Relaxed structures: Li2MgSi

One point defect at a time was put into Li2MgSi: Li vacancy (site 2 of 3); Mg vacancy (next to 8 Li, 2 Mg and 4 Si); Si-on-Mg antisite (next to 8 Li, 2 Mg and 4 Si). The perfect cell has 32 atoms. Its lattice was held, and the atoms relaxed.

Li2MgSi (P-43m), relaxed in PBEsol (GPAW):
{"group": "P-43m", "cell": {"a": 6.336}, "sites": [["Li", "1b", 0.5, 0.5, 0.5], ["Li", "3c", 0, 0.5, 0.5], ["Li", "4e", 0.2715, 0.2715, 0.7285], ["Mg", "1a", 0, 0, 0], ["Mg", "3d", 0, 0, 0.5], ["Si", "4e", 0.2523, 0.2523, 0.2523]]}

A neutral Li vacancy (site 2 of 3) in Li2MgSi (P-43m), 32-atom cell, relaxed in PBEsol (GPAW):
{"group": "I-4m2", "cell": {"a": 8.96, "c": 12.672}, "sites": [["Li", "2c", 0, 0.5, 0.25], ["Li", "4f", 0, 0.5, 0.0027], ["Li", "8g", 0.2414, 0.2414, 0.5], ["Li", "8i", 0, 0.2673, 0.11], ["Li", "8i", 0, 0.3331, 0.6578], ["Mg", "2a", 0, 0, 0], ["Mg", "2b", 0, 0, 0.5], ["Mg", "4e", 0, 0, 0.256], ["Mg", "8h", 0.2407, 0.2593, 0.25], ["Si", "8i", 0, 0.2488, 0.874], ["Si", "8i", 0, 0.2578, 0.377]]}

A neutral Mg vacancy (next to 8 Li, 2 Mg and 4 Si) in Li2MgSi (P-43m), 32-atom cell, relaxed in PBEsol (GPAW):
{"group": "I-4m2", "cell": {"a": 8.96, "c": 12.672}, "sites": [["Li", "2c", 0, 0.5, 0.25], ["Li", "2d", 0, 0.5, 0.75], ["Li", "4f", 0, 0.5, 0.0152], ["Li", "8g", 0.2433, 0.2433, 0.5], ["Li", "8i", 0, 0.1719, 0.0776], ["Li", "8i", 0, 0.2814, 0.619], ["Mg", "2b", 0, 0, 0.5], ["Mg", "4e", 0, 0, 0.2587], ["Mg", "8h", 0.241, 0.259, 0.25], ["Si", "8i", 0, 0.2498, 0.3803], ["Si", "8i", 0, 0.2522, 0.8729]]}

A neutral Si-on-Mg antisite (next to 8 Li, 2 Mg and 4 Si) in Li2MgSi (P-43m), 32-atom cell, relaxed in PBEsol (GPAW):
{"group": "I-4m2", "cell": {"a": 8.96, "c": 12.672}, "sites": [["Li", "2a", 0, 0, 0], ["Li", "2b", 0, 0, 0.5], ["Li", "4e", 0, 0, 0.2457], ["Li", "8h", 0.2492, 0.2508, 0.25], ["Li", "8i", 0, 0.2307, 0.3602], ["Li", "8i", 0, 0.2415, 0.8611], ["Mg", "2c", 0, 0.5, 0.25], ["Mg", "4f", 0, 0.5, 0.0026], ["Mg", "8g", 0.2497, 0.2497, 0], ["Si", "2d", 0, 0.5, 0.75], ["Si", "8i", 0, 0.2478, 0.1272], ["Si", "8i", 0, 0.2573, 0.6301]]}
